Computed properties of KBe4As3 (P4/mmm)

The starting structure is a calculated one from the Alexandria database (agm006098757).

Method
VASP relaxed the cell in r2SCAN, with PBE PAW potentials (Be, K_sv, As), a 500 eV cutoff, Gaussian smearing of 0.1 eV. That geometry also served for G0W0@HSE06 (VASP) and PBEsol+SOC (VASP). A copy was also relaxed with PBEsol (Quantum ESPRESSO).

Computing times, on virtual CPUs of a shared AMD EPYC server
Method | k-points | One run
r2SCAN (VASP) | 11×11×4 | not given
r2SCAN (GPAW) | 11×11×4 | 3.9 min on 6 CPUs
PBEsol (Quantum ESPRESSO) | 11×11×4 | not given
PBEsol+SOC (VASP) | 11×11×4 | not given
SCAN (GPAW) | 11×11×4 | 6.2 min on 2 CPUs
r2SCANh (VASP) | 6×6×2 | not given
HSE06 (VASP) | 6×6×2 | not given
G0W0@HSE06 (VASP) | 4×4×2 | not given
One run is the wall time to compute the 8-atom cell from scratch, at fixed geometry with those k-points, plus any analysis of its bands, orbitals and charges, which differs between methods.

The G0W0@HSE06 gap is rough, as its basis and k-mesh aren't fully converged.

Properties
Property | Method and value
Band gap (eV) | r2SCAN gives 0.80, G0W0@HSE06 gives 1.36, PBEsol gives 0.31, PBEsol+SOC gives 0.25
Formation energy (eV/atom) | r2SCAN gives −0.360, PBEsol gives −0.254
Volume per atom (Å³) | r2SCAN gives 17.43, PBEsol gives 17.00
Harmonic-mean electron mass (m_e) | r2SCAN gives 0.398
Harmonic-mean hole mass (m_e) | r2SCAN gives 0.28

In r2SCAN the gap is indirect; the valence edge is mainly As p; the conduction edge is mainly Be p and As s.

Stability
At 0 K, the machine-learned potential PET-OMat-S finds no imaginary vibration in a supercell of 32 atoms.

Structure
The crystal is tetragonal (P4/mmm). Its primitive cell in extended XYZ format, in Å:
8
Lattice="3.7664 0 0 0 3.7664 0 0 0 9.8304" pbc="T T T"
Be 0 1.883 3.442
Be 0 1.883 6.388
Be 1.883 0 3.442
Be 1.883 0 6.388
K 0 0 0
As 0 0 4.915
As 1.883 1.883 2.208
As 1.883 1.883 7.623

Be has 4 As at 2.25 to 2.39 Å.